Magnetic moments of LaV2F11 (I4/mcm)

The starting structure is that of PrHf2F11 (Ibam), with Hf replaced by V, and Pr replaced by La.

Method
VASP relaxed the atoms and the lattice in PBE+U, with PBE PAW potentials (F, V_pv, La), a 520 eV cutoff, Gaussian smearing of 0.05 eV, U = 3.25 eV on V d and 4×4×4 k-points along the computed cell's own vectors. r2SCAN was run once at that geometry, with no U, from the same starting spins. The spins are collinear and spin–orbit coupling is left out, so no moment has an orbital part. An atom's moment is the part within a sphere round it, so the atoms' moments needn't add up to the cell's. In a test, such moments on V to Ni lay typically 0.2 to 0.4 μB from measured ordered moments. In a test, a search of spin orders like the one below ended with antiparallel spins for three in four known antiferromagnets, and with parallel ones for seven in eight ferromagnets.

Computing times, on virtual CPUs of a shared server
Method | k-points | Work | Runs | Total CPU time
PBE+U (VASP) | 4×4×4 | 1 cell of 28 atoms, relaxed | 4 | 6.2 h
r2SCAN (VASP) | 4×4×4 | 1 cell of 28 atoms, fixed geometry | 1 | 2.9 h
A total includes any relaxation, mostly from another method's geometry, and further runs for band edges, spin states, other properties or references, whose cells and meshes can differ.

The atoms moved far, or the cell changed much in shape, as it relaxed. So its bonds may not be those of the starting structure. The PBE+U formation energy is against the pure elements, each relaxed by the same method but with no U on V. It includes the fitted corrections of Wang et al. (2021) that the Materials Project uses: −0.462 eV for each F and −1.700 eV for each V. In a test on known compounds, such values lay typically 0.05 eV per atom from measured enthalpies, and over 0.18 in one case of ten. It doesn't show whether the crystal is stable against other compounds.

Structure
The crystal is tetragonal (I4/mcm). Its 28-atom cell in POSCAR format:
LaV2F11
1.0
-4.4036 4.4036 5.3472
4.4036 -4.4036 5.3472
4.4036 4.4036 -5.3472
F V La
22 4 2
Direct
0.1808 0.8978 0.8256
0.8192 0.1022 0.1744
0.0722 0.3552 0.1744
0.4278 0.6022 0.283
0.9278 0.6448 0.8256
0.5722 0.3978 0.717
0.3192 0.1448 0.717
0.6808 0.8552 0.283
0 0.5 0.5
0.5 0 0.5
0.2994 0.7994 0.0988
0.7006 0.2006 0.9012
0.7994 0.7006 0.5
0.2006 0.2994 0.5
0.3978 0.6808 0.8256
0.6022 0.3192 0.1744
0.8552 0.5722 0.1744
0.6448 0.8192 0.717
0.1448 0.4278 0.8256
0.3552 0.1808 0.283
0.1022 0.9278 0.283
0.8978 0.0722 0.717
0.1597 0.6597 0.8195
0.8403 0.3403 0.1805
0.6597 0.8403 0.5
0.3403 0.1597 0.5
0.25 0.25 0
0.75 0.75 0

Spin moments in μB, in the same order of atoms:
PBE+U: 0.01 0.01 0.01 0.01 0.01 0.01 0.01 0.01 −0.02 −0.02 −0.04 −0.04 −0.04 −0.04 0.01 0.01 0.01 0.01 0.01 0.01 0.01 0.01 0.99 0.99 0.99 0.99 0.00 0.00
r2SCAN: 0.01 0.01 0.01 0.01 0.01 0.01 0.01 0.01 −0.02 −0.02 −0.05 −0.05 −0.05 −0.05 0.01 0.01 0.01 0.01 0.01 0.01 0.01 0.01 0.98 0.98 0.98 0.98 0.00 0.00

Results
Property | Method and value
Net spin moment of the 28-atom cell | PBE+U gives 4.00 μB, r2SCAN gives 4.00 μB
Formation energy | PBE+U gives −3.429 eV/atom
Volume | PBE+U gives 14.81 Å³ per atom

In PBE+U the state given has parallel spins, and a gap at the computed k-points. Its spins started with sizes of 3 μB on V. The crystal was first relaxed from a start with parallel spins, and two other patterns of signs were then tried at that geometry. The first state is the one given. The nearest other had antiparallel spins that cancel, and lay within 1 meV per atom of V of it, above or below. So small a difference leaves the true order open. The relaxation kept the symmetry of the atoms and their starting spins. Any distortions of under 0.02 Å were then averaged out. The crystal started in the space group Ibam and ended in I4/mcm.